Relaxed structures: CsAgF3

In CsAgF3, every Cs atom was replaced by K or Rb. Each began in the structure of CsAgF3, and the atoms and the lattice relaxed within its symmetry.

KAgF3 (I4/mcm), unstable to distortion according to a learned potential, relaxed in PBE (VASP):
{"group": "I4/mcm", "cell": {"a": 6.207, "c": 8.763}, "sites": [["Ag", "4d", 0, 0.5, 0], ["F", "4b", 0, 0.5, 0.25], ["F", "8h", 0.2466, 0.2534, 0], ["K", "4a", 0, 0, 0.25]]}

RbAgF3 (I4/mcm), relaxed in PBE (VASP):
{"group": "I4/mcm", "cell": {"a": 6.291, "c": 8.8}, "sites": [["Ag", "4d", 0, 0.5, 0], ["F", "4b", 0, 0.5, 0.25], ["F", "8h", 0.2404, 0.2596, 0], ["Rb", "4a", 0, 0, 0.25]]}

RbAgF3 (I4/mcm), held on the lattice of CsAgF3, relaxed in PBE (VASP):
{"group": "I4/mcm", "cell": {"a": 6.544, "c": 8.772}, "sites": [["Ag", "4d", 0, 0.5, 0], ["F", "4b", 0, 0.5, 0.25], ["F", "8h", 0.2273, 0.2727, 0], ["Rb", "4a", 0, 0, 0.25]]}
